Crystal record: GaAl5P5N (P3m1)

This crystal was built from GaAl5P5As (P3m1; itself made from AlP by substitution) by replacing As by N.

r2SCAN: meta-GGA DFT (VASP), gave the structure
HSE06: hybrid DFT (VASP), at the r2SCAN geometry
PBEsol: plane-wave DFT (VASP), relaxed for itself

Computing times, on virtual CPUs of a shared Intel Xeon server
Method | k-points | One run
r2SCAN (VASP) | 10×10×2 | 4.6 min on 2 CPUs
PBEsol (VASP) | 10×10×2 | 3.6 min on 1 CPU
MS1 (VASP) | 10×10×2 | 4.5 min on 2 CPUs
HSE06 (VASP) | 6×6×1 | 4 min on 16 CPUs
revM06 (VASP) | 6×6×1 | 3.2 min on 16 CPUs
One run is the wall time to compute the 12-atom cell from scratch, at fixed geometry with those k-points, plus any analysis of its bands, orbitals and charges, which differs between methods.

A machine-learned potential finds that this structure, once disturbed, distorts and gains at least 33 meV per atom. The formation energy's elemental references include orthorhombic P.

Trigonal, P3m1 (No. 156), with a = 3.747 Å, c = 18.496 Å
Al 1b (1/3, 2/3, 0.1560), 1c (2/3, 1/3, 0.3296), 1a (0, 0, 0.5033), 1b (1/3, 2/3, 0.6770), 1c (2/3, 1/3, 0.8497)
P 1b (1/3, 2/3, 0.0284), 1c (2/3, 1/3, 0.2018), 1a (0, 0, 0.3755), 1b (1/3, 2/3, 0.5492), 1c (2/3, 1/3, 0.7226)
Ga 1a (0, 0, 0.9816)
N 1a (0, 0, 0.8751)

Band gap (eV): r2SCAN gives 1.07, HSE06 gives 1.41, PBEsol gives 0.62
Formation energy (eV/atom): r2SCAN gives −0.640, PBEsol gives −0.496
Volume per atom (Å³): r2SCAN gives 18.74, PBEsol gives 18.71
Harmonic-mean electron mass (m_e): r2SCAN gives 0.312, PBEsol gives 0.260

In r2SCAN the gap is direct; the valence edge is mainly P p. revM06 typically makes a semiconductor's gap 1.3 eV too wide. The hybrid revM06 in the program VASP disagrees on the band gap, giving 2.79 eV. The tight-binding model GFN1-xTB disagrees on the volume per atom, giving 20.20 Å³.

At 0 K, the machine-learned potential PET-OMat-S finds it unstable, with imaginary vibration in a supercell of 48 atoms (down to 76i cm⁻¹).